Relaxed structures: MoReS2Se2

In a sheet of MoReS2Se2, every Mo atom was replaced by Ti, Hf or W. Each began in the structure of MoReS2Se2, and the atoms and the in-plane lattice relaxed within its symmetry.

A sheet of MoReS2Se2, relaxed in PBEsol (VASP):
6
Lattice="5.5467 0 0 0 3.1388 0 0 0 16.4012" pbc="T T F"
Se 3.69 0 6.485
Se 0.942 1.569 6.638
Re 5.407 0 8.302
Mo 2.9 1.569 8.301
S 0.932 1.569 9.747
S 3.694 0 9.918

A sheet of TiReS2Se2, relaxed in PBEsol (VASP):
6
Lattice="5.6713 0 0 0 3.2234 0 0 0 16.4178" pbc="T T F"
Se 3.791 0 6.601
Se 0.936 1.612 6.652
Re 5.645 0 8.291
Ti 2.884 1.612 8.333
S 3.798 0 9.797
S 0.904 1.612 9.762

A sheet of TiReS2Se2, relaxed in PBE (CP2K):
6
Lattice="5.7637 0 0 0 3.2731 0 0 0 16.4178" pbc="T T F"
Se 3.86 0 6.596
Se 0.944 1.637 6.647
Re 5.736 0 8.298
Ti 2.933 1.637 8.333
S 3.865 0 9.797
S 0.913 1.637 9.765

A sheet of HfReS2Se2, relaxed in PBEsol (VASP):
6
Lattice="5.824 0 0 0 3.3176 0 0 0 16.491" pbc="T T F"
Se 3.946 0 6.592
Se 0.898 1.659 6.673
Re 5.797 0 8.314
Hf 2.963 1.659 8.385
S 0.857 1.659 9.798
S 3.98 0 9.897

A sheet of HfReS2Se2, relaxed in PBE (CP2K):
6
Lattice="5.8953 0 0 0 3.3635 0 0 0 16.491" pbc="T T F"
Se 3.997 0 6.587
Se 0.908 1.682 6.669
Re 5.868 0 8.324
Hf 3.003 1.682 8.379
S 0.873 1.682 9.805
S 4.02 0 9.896

A sheet of WReS2Se2, relaxed in PBEsol (VASP):
6
Lattice="5.5504 0 0 0 3.1496 0 0 0 16.4562" pbc="T T F"
Se 3.69 0 6.515
Se 0.944 1.575 6.659
Re 5.414 0 8.326
W 2.901 1.575 8.33
S 0.933 1.575 9.775
S 3.696 0 9.949

A sheet of WReS2Se2, relaxed in PBE (CP2K):
6
Lattice="5.6474 0 0 0 3.2026 0 0 0 16.4562" pbc="T T F"
Se 3.755 0 6.52
Se 0.959 1.601 6.664
Re 5.508 0 8.329
W 2.953 1.601 8.332
S 0.947 1.601 9.769
S 3.762 0 9.94

A sheet of HfReS2Se2, held on the lattice of MoReS2Se2, relaxed in PBEsol (VASP):
6
Lattice="5.5497 0 0 0 3.1389 0 0 0 16.4012" pbc="T T F"
Se 3.742 0 6.454
Se 0.878 1.569 6.565
Re 5.528 0 8.266
Hf 2.814 1.569 8.348
S 0.833 1.569 9.824
S 3.781 0 9.935

A sheet of HfReS2Se2, held on the lattice of MoReS2Se2, relaxed in PBE (CP2K):
6
Lattice="5.6594 0 0 0 3.1944 0 0 0 16.4012" pbc="T T F"
Se 3.822 0 6.474
Se 0.888 1.597 6.572
Re 5.635 0 8.276
Hf 2.876 1.597 8.339
S 0.852 1.597 9.816
S 3.848 0 9.915
